Computed properties of Nb2Pd2SiGe (Pmn21)

This crystal was derived from NbPdSi (Pnma) by replacing 50% of the Si by Ge in an ordered pattern.

How was it computed?
r2SCAN: meta-GGA DFT (VASP), gave the structure
PBEsol: plane-wave DFT (VASP), relaxed for itself
PET-OMat-S: machine-learned potential, relaxed for itself

Computing times, on virtual CPUs of a shared AMD EPYC server
Method | k-points | One run
r2SCAN (VASP) | 5×8×4 | not given
r2SCAN (GPAW) | 5×8×4 | 6.7 min on 8 CPUs
PBEsol (VASP) | 5×8×4 | not given
MS1 (VASP) | 5×8×4 | not given
PET-OMat-S | n/a | under 1 s on 1 CPU
One run is the wall time to compute the 12-atom cell from scratch, at fixed geometry with those k-points, plus any analysis of its bands, orbitals and charges, which differs between methods.

The density of states is a broadened average over interpolated bands, and can be 20% or more from the value at the Fermi level itself. The k-mesh alone can make changes of about 3% in the density of states, so its trend here is hardly resolved.

What does the calculation predict?
Formation energy (eV/atom): r2SCAN gives −0.621, PBEsol gives −0.662, PET-OMat-S gives −0.605
Volume per atom (Å³): r2SCAN gives 15.47, PBEsol gives 15.18, PET-OMat-S gives 15.74
Bulk modulus (GPa): PET-OMat-S gives 183
Density of states within 0.4 eV of E_F (states/eV per atom): r2SCAN gives 0.54, PBEsol gives 0.59

It has no band gap in r2SCAN, and the states at the Fermi level are mainly Nb d and Pd d.

What is known of its stability?
At 0 K, PET-OMat-S finds no imaginary vibration in a supercell of 48 atoms.

Where are the atoms?
The crystal is orthorhombic (Pmn21). Its primitive cell in extended XYZ format, in Å:
12
Lattice="6.5184 0 0 0 3.7766 0 0 0 7.5395" pbc="T T T"
Ge 4.999 0.944 2.772
Ge 4.778 2.832 6.542
Si 1.504 2.832 4.763
Si 1.756 0.944 0.993
Nb 3.411 0.944 4.992
Nb 3.045 2.832 2.548
Nb 6.367 2.832 1.222
Nb 0.214 0.944 6.318
Pd 4.181 0.944 0.472
Pd 2.259 2.832 7.071
Pd 5.596 2.832 4.242
Pd 1.001 0.944 3.301